Relaxed structures: Ta4As3P

One point defect at a time was put into Ta4As3P: Ta vacancy (site 1 of 3); Ta vacancy (site 2 of 3). The perfect cell has 32 atoms. Its lattice was held, and the atoms relaxed.

A neutral Ta vacancy (site 1 of 3) in Ta4As3P (C2), 32-atom cell, relaxed in r2SCAN:
{"group": "C2", "cell": {"a": 10.812, "b": 11.62, "c": 9.659, "beta": 116.72}, "sites": [["As", "4c", 0.1221, 0.9566, 0.682], ["As", "4c", 0.1244, 0.4644, 0.435], ["As", "4c", 0.1249, 0.4569, 0.9342], ["As", "4c", 0.128, 0.9592, 0.1852], ["As", "4c", 0.2391, 0.7023, 0.6236], ["As", "4c", 0.25, 0.7093, 0.1259], ["P", "2a", 0, 0.2097, 0], ["P", "2b", 0, 0.2071, 0.5], ["P", "4c", 0.0014, 0.7067, 0.7572], ["Ta", "2a", 0, 0.6269, 0], ["Ta", "4c", 0.0026, 0.128, 0.2517], ["Ta", "4c", 0.1215, 0.3708, 0.6814], ["Ta", "4c", 0.123, 0.8729, 0.9322], ["Ta", "4c", 0.1252, 0.3707, 0.1883], ["Ta", "4c", 0.1315, 0.8708, 0.4333], ["Ta", "4c", 0.2486, 0.1292, 0.1205], ["Ta", "4c", 0.2492, 0.1279, 0.6241]]}

A neutral Ta vacancy (site 1 of 3) in Ta4As3P (C2), 32-atom cell, relaxed in PBE:
{"group": "C2", "cell": {"a": 10.87, "b": 11.647, "c": 9.71, "beta": 116.72}, "sites": [["As", "4c", 0.1219, 0.9568, 0.6817], ["As", "4c", 0.1241, 0.4651, 0.4353], ["As", "4c", 0.125, 0.4565, 0.9347], ["As", "4c", 0.1278, 0.9588, 0.1847], ["As", "4c", 0.2372, 0.7018, 0.6227], ["As", "4c", 0.2498, 0.2093, 0.8741], ["P", "2a", 0, 0.2093, 0], ["P", "2b", 0, 0.2072, 0.5], ["P", "4c", 0.0009, 0.7061, 0.7559], ["Ta", "2a", 0, 0.6273, 0], ["Ta", "4c", 0.0033, 0.1285, 0.252], ["Ta", "4c", 0.1214, 0.3712, 0.6813], ["Ta", "4c", 0.1228, 0.8725, 0.9316], ["Ta", "4c", 0.1252, 0.3705, 0.1886], ["Ta", "4c", 0.1311, 0.8709, 0.433], ["Ta", "4c", 0.2488, 0.1282, 0.6241], ["Ta", "4c", 0.2488, 0.1291, 0.1206]]}

A neutral Ta vacancy (site 2 of 3) in Ta4As3P (C2), 32-atom cell, relaxed in r2SCAN:
{"group": "C2", "cell": {"a": 10.812, "b": 11.62, "c": 9.659, "beta": 116.72}, "sites": [["As", "2a", 0, 0.959, 0], ["As", "2b", 0, 0.9628, 0.5], ["As", "4c", 0.003, 0.454, 0.2438], ["As", "4c", 0.1207, 0.7047, 0.1829], ["As", "4c", 0.1216, 0.2168, 0.9394], ["As", "4c", 0.1249, 0.7083, 0.6864], ["As", "4c", 0.125, 0.2084, 0.4373], ["P", "4c", 0.2431, 0.9546, 0.8697], ["P", "4c", 0.2484, 0.4575, 0.6248], ["Ta", "2b", 0, 0.3789, 0.5], ["Ta", "4c", 0.0029, 0.8772, 0.2513], ["Ta", "4c", 0.1273, 0.6207, 0.4396], ["Ta", "4c", 0.128, 0.1234, 0.6967], ["Ta", "4c", 0.1288, 0.121, 0.1922], ["Ta", "4c", 0.137, 0.6194, 0.9411], ["Ta", "4c", 0.2475, 0.8785, 0.6213], ["Ta", "4c", 0.2493, 0.8768, 0.1245]]}

A neutral Ta vacancy (site 2 of 3) in Ta4As3P (C2), 32-atom cell, relaxed in PBE:
{"group": "C2", "cell": {"a": 10.87, "b": 11.647, "c": 9.71, "beta": 116.72}, "sites": [["As", "2a", 0, 0.9595, 0], ["As", "2b", 0, 0.963, 0.5], ["As", "4c", 0.003, 0.4531, 0.2417], ["As", "4c", 0.1201, 0.7047, 0.1827], ["As", "4c", 0.1209, 0.218, 0.9403], ["As", "4c", 0.1242, 0.7079, 0.6859], ["As", "4c", 0.1249, 0.2082, 0.4384], ["P", "4c", 0.2439, 0.9542, 0.8707], ["P", "4c", 0.2484, 0.4572, 0.6247], ["Ta", "2b", 0, 0.3796, 0.5], ["Ta", "4c", 0.0025, 0.8778, 0.2513], ["Ta", "4c", 0.1274, 0.6202, 0.4394], ["Ta", "4c", 0.1282, 0.1235, 0.6978], ["Ta", "4c", 0.1292, 0.1214, 0.1931], ["Ta", "4c", 0.1372, 0.6195, 0.9414], ["Ta", "4c", 0.2475, 0.8784, 0.6214], ["Ta", "4c", 0.249, 0.877, 0.1249]]}
